Relaxed structures: TaMnRuAl

The amount of Cu in TaMnRuAl was varied, by putting it in place of one Mn atom in cells of 32 and 16 atoms. In each cell the atoms and the lattice relaxed.

Cu substituting for Mn in TaMnRuAl (F-43m), 12.5% Cu, spin-polarized, relaxed in LDA (VASP):
{"group": "F-43m", "cell": {"a": 11.998}, "sites": [["Al", "16e", 0.1244, 0.1244, 0.3756], ["Al", "16e", 0.1265, 0.1265, 0.8734], ["Cu", "4a", 0, 0, 0], ["Mn", "4b", 0, 0, 0.5], ["Mn", "24g", 0.0008, 0.25, 0.25], ["Ru", "4c", 0.25, 0.25, 0.25], ["Ru", "4d", 0.25, 0.25, 0.75], ["Ru", "24f", 0, 0, 0.2491], ["Ta", "16e", 0.125, 0.125, 0.625], ["Ta", "16e", 0.1273, 0.1273, 0.1273]]}

Cu substituting for Mn in TaMnRuAl (F-43m), 25% Cu, spin-polarized, relaxed in LDA (VASP):
{"group": "P-43m", "cell": {"a": 6.007}, "sites": [["Al", "4e", 0.2508, 0.2508, 0.7492], ["Cu", "1a", 0, 0, 0], ["Mn", "3c", 0, 0.5, 0.5], ["Ru", "1b", 0.5, 0.5, 0.5], ["Ru", "3d", 0, 0, 0.5], ["Ta", "4e", 0.2546, 0.2546, 0.2546]]}
